Relaxed structures from a DFT study of In on B's site in BN (F-43m)

They can include metastable forms and reference structures, such as a clean host or a free molecule. Learned potentials proposed many of the starting structures, and made any amorphous part.

A periodic cell (B63InN64), relaxed in DD-RSH-CAM:
128
Lattice="-7.2194 0 7.2194 0 7.2194 7.2194 -7.2194 7.2194 0" pbc="T T T"
B -1.805 3.611 1.806
B -3.607 5.414 1.806
N -2.707 2.706 2.706
N -4.513 4.512 2.706
N -6.32 6.32 2.709
N -8.118 8.118 2.709
B -3.61 3.609 3.611
B -9.03 5.408 3.623
B -5.414 5.414 3.613
B -1.805 5.414 3.608
B -7.219 7.219 3.615
B -9.024 9.024 3.613
B -5.409 9.03 3.623
N -4.513 2.706 4.512
N -6.316 4.512 4.512
N -2.707 4.512 4.512
N -8.123 6.315 4.513
N -4.513 6.315 4.512
N -9.926 8.122 4.512
N -6.316 8.122 4.513
N -8.123 9.925 4.512
B -9.031 3.622 5.41
B -5.414 3.611 5.415
B -10.816 5.407 5.41
B -7.218 5.414 5.416
B -3.611 5.414 5.415
B -9.024 7.22 5.416
B -5.415 7.218 5.416
B -10.827 9.024 5.415
B -7.22 9.023 5.416
B -3.622 9.03 5.41
B -9.024 10.826 5.415
B -5.408 10.816 5.41
N -6.321 2.71 6.319
N -8.123 4.514 6.315
N -4.513 4.513 6.315
N -9.924 6.315 6.315
N -6.317 6.317 6.316
N -2.71 6.32 6.32
N -11.728 8.118 6.319
N -8.121 8.121 6.316
N -4.514 8.122 6.315
N -9.926 9.925 6.315
N -6.316 9.924 6.315
N -8.118 11.728 6.319
B -7.219 3.613 7.221
B -9.024 5.414 7.221
B -5.415 5.414 7.219
B -10.825 7.219 7.221
B -7.219 7.219 7.22
B -3.613 7.219 7.221
B -9.024 9.023 7.219
B -5.415 9.023 7.221
B -10.829 10.828 7.223
B -7.219 10.824 7.221
B -12.582 9.076 7.255
B -9.076 12.581 7.256
N -8.118 2.71 8.117
N -9.926 4.512 8.122
N -6.316 4.514 8.122
N -11.728 6.32 8.117
N -8.121 6.317 8.12
N -4.514 6.315 8.122
N -9.924 8.122 8.122
N -6.317 8.121 8.12
N -2.71 8.118 8.117
N -8.123 9.923 8.122
N -4.512 9.925 8.122
N -11.697 9.96 8.122
N -9.961 11.696 8.123
N -6.32 11.727 8.117
N -13.342 8.316 8.318
N -8.316 13.34 8.318
B -5.409 3.621 9.031
B -7.22 5.414 9.025
B -3.622 5.408 9.031
B -9.024 7.218 9.025
B -5.415 7.22 9.025
B -10.817 9.029 9.031
B -7.218 9.023 9.025
B -3.612 9.024 9.025
B -9.03 10.816 9.031
B -5.414 10.826 9.025
B -12.582 7.253 9.077
B -14.405 9.075 9.077
B -7.253 12.581 9.077
B -9.076 14.404 9.078
N -8.123 4.512 9.925
N -9.926 6.315 9.925
N -6.316 6.315 9.923
N -8.123 8.122 9.923
N -4.513 8.123 9.925
N -9.927 9.926 9.926
N -6.316 9.925 9.925
N -11.731 11.731 9.926
N -11.697 8.123 9.96
N -13.535 9.961 9.96
N -8.123 11.696 9.96
N -9.961 13.534 9.96
B -5.408 5.408 10.817
B -10.829 7.222 10.83
B -7.219 7.219 10.826
B -9.03 9.03 10.817
B -5.414 9.024 10.828
B -14.435 10.828 10.83
B -10.829 10.828 10.83
B -7.223 10.829 10.83
B -10.829 14.435 10.83
N -8.118 6.32 11.727
N -9.961 8.123 11.696
N -6.32 8.118 11.727
N -11.731 9.926 11.73
N -8.123 9.961 11.696
N -13.534 11.696 11.696
N -9.927 11.731 11.73
N -11.697 13.534 11.696
B -9.077 7.255 12.582
B -7.255 9.077 12.583
B -14.403 12.58 12.583
B -12.581 14.402 12.582
N -8.319 8.32 13.34
N -13.339 13.337 13.34
N -9.962 9.961 13.533
N -11.696 11.696 13.533
In -7.219 7.219 14.433
B -9.076 9.076 14.405
B -10.829 10.828 14.436
B -12.582 12.581 14.405

A periodic cell (B63InN64, charge +1, net moment 1 μB), relaxed in DD-RSH-CAM:
128
Lattice="-7.2194 0 7.2194 0 7.2194 7.2194 -7.2194 7.2194 0" pbc="T T T"
B -3.615 1.808 1.807
B -5.411 3.603 1.808
B -1.808 3.615 1.808
B -3.604 5.41 1.808
N -2.707 2.707 2.706
N -4.512 4.512 2.706
N -6.32 6.319 2.714
N -8.119 8.118 2.714
B -3.611 0.002 3.612
B -1.81 1.81 3.617
B -7.217 3.607 3.612
B -3.61 3.609 3.609
B -0.002 3.611 3.612
B -9.03 5.407 3.628
B -5.409 5.408 3.617
B -7.219 7.219 3.622
B -3.608 7.216 3.612
B -5.408 9.03 3.628
N -4.513 2.706 4.511
N -6.316 4.512 4.513
N -2.706 4.512 4.511
N -8.123 6.315 4.514
N -4.512 6.315 4.513
N -9.926 8.122 4.513
N -6.316 8.122 4.514
N -8.123 9.926 4.513
B -3.607 1.806 5.41
B -9.031 3.622 5.41
B -5.413 3.612 5.409
B -1.806 3.606 5.41
B -10.816 5.407 5.41
B -7.218 5.415 5.418
B -3.612 5.412 5.41
B -9.024 7.22 5.418
B -5.415 7.217 5.418
B -7.221 9.023 5.418
B -3.623 9.03 5.41
B -5.408 10.815 5.41
N -6.323 2.709 6.317
N -8.123 4.513 6.315
N -4.512 4.512 6.315
N -9.925 6.315 6.315
N -6.317 6.316 6.317
N -2.709 6.322 6.317
N -11.73 8.115 6.317
N -8.122 8.121 6.317
N -4.514 8.122 6.315
N -9.926 9.926 6.315
N -6.316 9.924 6.315
N -8.116 11.728 6.317
B -5.369 1.851 7.216
B -7.221 3.618 7.22
B -3.61 3.609 7.2
B -9.023 5.415 7.222
B -5.417 5.417 7.22
B -1.85 5.368 7.217
B -10.821 7.217 7.22
B -7.219 7.219 7.221
B -3.618 7.221 7.22
B -9.022 9.021 7.22
B -5.415 9.023 7.222
B -7.218 10.82 7.22
N -8.118 2.711 8.117
N -9.926 4.512 8.121
N -6.316 4.513 8.122
N -11.729 6.32 8.117
N -8.121 6.317 8.12
N -4.513 6.315 8.122
N -9.925 8.122 8.122
N -6.317 8.121 8.12
N -2.71 8.118 8.117
N -8.123 9.924 8.122
N -4.513 9.925 8.121
N -11.703 9.954 8.137
N -9.955 11.703 8.137
N -6.321 11.727 8.117
N -13.334 8.325 8.34
N -8.324 13.332 8.34
B -5.415 3.628 9.034
B -7.222 5.416 9.024
B -3.628 5.415 9.034
B -9.022 7.216 9.024
B -5.417 7.221 9.024
B -10.81 9.023 9.034
B -7.217 9.021 9.024
B -9.024 10.809 9.034
B -12.574 7.233 9.082
B -14.423 9.085 9.082
B -7.235 12.572 9.082
B -9.084 14.424 9.082
N -8.123 4.512 9.925
N -9.926 6.315 9.925
N -6.316 6.315 9.922
N -8.123 8.122 9.922
N -4.513 8.123 9.925
N -9.927 9.926 9.926
N -6.316 9.925 9.925
N -11.731 11.731 9.926
N -11.698 8.126 9.961
N -13.532 9.96 9.962
N -8.126 11.696 9.962
N -9.96 13.531 9.961
B -9.024 5.414 10.825
B -5.41 5.41 10.816
B -7.219 7.219 10.821
B -9.028 9.028 10.816
B -5.414 9.024 10.825
B -10.829 10.828 10.831
N -8.117 6.321 11.727
N -9.961 8.125 11.695
N -6.321 8.117 11.727
N -11.731 9.926 11.731
N -8.125 9.961 11.695
N -13.533 11.696 11.695
N -9.927 11.731 11.731
N -11.697 13.532 11.695
B -9.077 7.253 12.573
B -7.255 9.077 12.573
B -14.403 12.58 12.573
B -12.581 14.403 12.573
N -8.318 8.32 13.345
N -13.34 13.337 13.346
N -9.962 9.962 13.533
N -11.696 11.695 13.533
In -7.219 7.219 14.437
B -9.081 9.081 14.405
B -10.829 10.828 14.436
B -12.577 12.576 14.405
